Relaxed structures: Mg3ZnO4

Biaxial strain was applied to Mg3ZnO4 in the (001) plane. Positive strain is tensile. Indices refer to the conventional cell of the ordered crystal (Pmmm). On the cubic axes of the simpler crystal in which Mg and Zn aren't told apart, (001) is of the type {110}. The atoms and the rest of the lattice relaxed, so that the only stress is the imposed one.

Mg3ZnO4 (Pmmm), relaxed in vdW-DF2 (SIESTA):
{"group": "Pmmm", "cell": {"a": 3.072, "b": 4.341, "c": 6.134}, "sites": [["Mg", "1a", 0, 0, 0], ["Mg", "2t", 0.5, 0.5, 0.2497], ["O", "1e", 0, 0.5, 0], ["O", "1g", 0, 0.5, 0.5], ["O", "2s", 0.5, 0, 0.2427], ["Zn", "1c", 0, 0, 0.5]]}

Mg3ZnO4 (Pmmm), -2.4% biaxial strain in the (001) plane, relaxed in r2SCAN (VASP):
{"group": "Pmmm", "cell": {"a": 2.913, "b": 4.112, "c": 6.046}, "sites": [["Mg", "1a", 0, 0, 0], ["Mg", "2t", 0.5, 0.5, 0.2492], ["O", "1e", 0, 0.5, 0], ["O", "1g", 0, 0.5, 0.5], ["O", "2s", 0.5, 0, 0.2427], ["Zn", "1c", 0, 0, 0.5]]}

Mg3ZnO4 (Pmmm), -2.4% biaxial strain in the (001) plane, relaxed in PBEsol (VASP):
{"group": "Pmmm", "cell": {"a": 2.921, "b": 4.123, "c": 6.059}, "sites": [["Mg", "1a", 0, 0, 0], ["Mg", "2t", 0.5, 0.5, 0.2498], ["O", "1e", 0, 0.5, 0], ["O", "1g", 0, 0.5, 0.5], ["O", "2s", 0.5, 0, 0.2433], ["Zn", "1c", 0, 0, 0.5]]}

Mg3ZnO4 (Pmmm), -2.4% biaxial strain in the (001) plane, relaxed in vdW-DF2 (SIESTA):
{"group": "Pmmm", "cell": {"a": 2.998, "b": 4.237, "c": 6.211}, "sites": [["Mg", "1a", 0, 0, 0], ["Mg", "2t", 0.5, 0.5, 0.2491], ["O", "1e", 0, 0.5, 0], ["O", "1g", 0, 0.5, 0.5], ["O", "2s", 0.5, 0, 0.2417], ["Zn", "1c", 0, 0, 0.5]]}

Mg3ZnO4 (Pmmm), -1.2% biaxial strain in the (001) plane, relaxed in r2SCAN (VASP):
{"group": "Pmmm", "cell": {"a": 2.949, "b": 4.163, "c": 6.003}, "sites": [["Mg", "1a", 0, 0, 0], ["Mg", "2t", 0.5, 0.5, 0.2495], ["O", "1e", 0, 0.5, 0], ["O", "1g", 0, 0.5, 0.5], ["O", "2s", 0.5, 0, 0.2432], ["Zn", "1c", 0, 0, 0.5]]}

Mg3ZnO4 (Pmmm), -1.2% biaxial strain in the (001) plane, relaxed in PBEsol (VASP):
{"group": "Pmmm", "cell": {"a": 2.957, "b": 4.174, "c": 6.014}, "sites": [["Mg", "1a", 0, 0, 0], ["Mg", "2t", 0.5, 0.5, 0.2501], ["O", "1e", 0, 0.5, 0], ["O", "1g", 0, 0.5, 0.5], ["O", "2s", 0.5, 0, 0.2439], ["Zn", "1c", 0, 0, 0.5]]}

Mg3ZnO4 (Pmmm), -1.2% biaxial strain in the (001) plane, relaxed in vdW-DF2 (SIESTA):
{"group": "Pmmm", "cell": {"a": 3.035, "b": 4.289, "c": 6.171}, "sites": [["Mg", "1a", 0, 0, 0], ["Mg", "2t", 0.5, 0.5, 0.2494], ["O", "1e", 0, 0.5, 0], ["O", "1g", 0, 0.5, 0.5], ["O", "2s", 0.5, 0, 0.2422], ["Zn", "1c", 0, 0, 0.5]]}

Mg3ZnO4 (Pmmm), +1.2% biaxial strain in the (001) plane, relaxed in r2SCAN (VASP):
{"group": "Pmmm", "cell": {"a": 3.021, "b": 4.264, "c": 5.927}, "sites": [["Mg", "1a", 0, 0, 0], ["Mg", "2t", 0.5, 0.5, 0.25], ["O", "1e", 0, 0.5, 0], ["O", "1g", 0, 0.5, 0.5], ["O", "2s", 0.5, 0, 0.2442], ["Zn", "1c", 0, 0, 0.5]]}

Mg3ZnO4 (Pmmm), +1.2% biaxial strain in the (001) plane, relaxed in PBEsol (VASP):
{"group": "Pmmm", "cell": {"a": 3.029, "b": 4.275, "c": 5.936}, "sites": [["Mg", "1a", 0, 0, 0], ["Mg", "2t", 0.5, 0.5, 0.2505], ["O", "1e", 0, 0.5, 0], ["O", "1g", 0, 0.5, 0.5], ["O", "2s", 0.5, 0, 0.2449], ["Zn", "1c", 0, 0, 0.5]]}

Mg3ZnO4 (Pmmm), +1.2% biaxial strain in the (001) plane, relaxed in vdW-DF2 (SIESTA):
{"group": "Pmmm", "cell": {"a": 3.109, "b": 4.394, "c": 6.107}, "sites": [["Mg", "1a", 0, 0, 0], ["Mg", "2t", 0.5, 0.5, 0.2498], ["O", "1e", 0, 0.5, 0], ["O", "1g", 0, 0.5, 0.5], ["O", "2s", 0.5, 0, 0.2431], ["Zn", "1c", 0, 0, 0.5]]}

Mg3ZnO4 (Pmmm), +2.4% biaxial strain in the (001) plane, relaxed in r2SCAN (VASP):
{"group": "Pmmm", "cell": {"a": 3.056, "b": 4.315, "c": 5.895}, "sites": [["Mg", "1a", 0, 0, 0], ["Mg", "2t", 0.5, 0.5, 0.2502], ["O", "1e", 0, 0.5, 0], ["O", "1g", 0, 0.5, 0.5], ["O", "2s", 0.5, 0, 0.2447], ["Zn", "1c", 0, 0, 0.5]]}

Mg3ZnO4 (Pmmm), +2.4% biaxial strain in the (001) plane, relaxed in PBEsol (VASP):
{"group": "Pmmm", "cell": {"a": 3.065, "b": 4.326, "c": 5.903}, "sites": [["Mg", "1a", 0, 0, 0], ["Mg", "2t", 0.5, 0.5, 0.2507], ["O", "1e", 0, 0.5, 0], ["O", "1g", 0, 0.5, 0.5], ["O", "2s", 0.5, 0, 0.2454], ["Zn", "1c", 0, 0, 0.5]]}

Mg3ZnO4 (Pmmm), +2.4% biaxial strain in the (001) plane, relaxed in vdW-DF2 (SIESTA):
{"group": "Pmmm", "cell": {"a": 3.146, "b": 4.446, "c": 6.079}, "sites": [["Mg", "1a", 0, 0, 0], ["Mg", "2t", 0.5, 0.5, 0.2501], ["O", "1e", 0, 0.5, 0], ["O", "1g", 0, 0.5, 0.5], ["O", "2s", 0.5, 0, 0.2435], ["Zn", "1c", 0, 0, 0.5]]}

Mg3ZnO4 (Pmmm), +2.4% biaxial strain in the (001) plane, other dimensions held, relaxed in r2SCAN (VASP):
{"group": "Pmmm", "cell": {"a": 3.056, "b": 4.315, "c": 5.963}, "sites": [["Mg", "1a", 0, 0, 0], ["Mg", "2t", 0.5, 0.5, 0.2501], ["O", "1e", 0, 0.5, 0], ["O", "1g", 0, 0.5, 0.5], ["O", "2s", 0.5, 0, 0.2446], ["Zn", "1c", 0, 0, 0.5]]}

Mg3ZnO4 (Pmmm), +2.4% biaxial strain in the (001) plane, other dimensions held, relaxed in PBEsol (VASP):
{"group": "Pmmm", "cell": {"a": 3.065, "b": 4.326, "c": 5.973}, "sites": [["Mg", "1a", 0, 0, 0], ["Mg", "2t", 0.5, 0.5, 0.2507], ["O", "1e", 0, 0.5, 0], ["O", "1g", 0, 0.5, 0.5], ["O", "2s", 0.5, 0, 0.2454], ["Zn", "1c", 0, 0, 0.5]]}

Mg3ZnO4 (Pmmm), +2.4% biaxial strain in the (001) plane, other dimensions held, relaxed in vdW-DF2 (SIESTA):
{"group": "Pmmm", "cell": {"a": 3.146, "b": 4.446, "c": 6.135}, "sites": [["Mg", "1a", 0, 0, 0], ["Mg", "2t", 0.5, 0.5, 0.2501], ["O", "1e", 0, 0.5, 0], ["O", "1g", 0, 0.5, 0.5], ["O", "2s", 0.5, 0, 0.2434], ["Zn", "1c", 0, 0, 0.5]]}
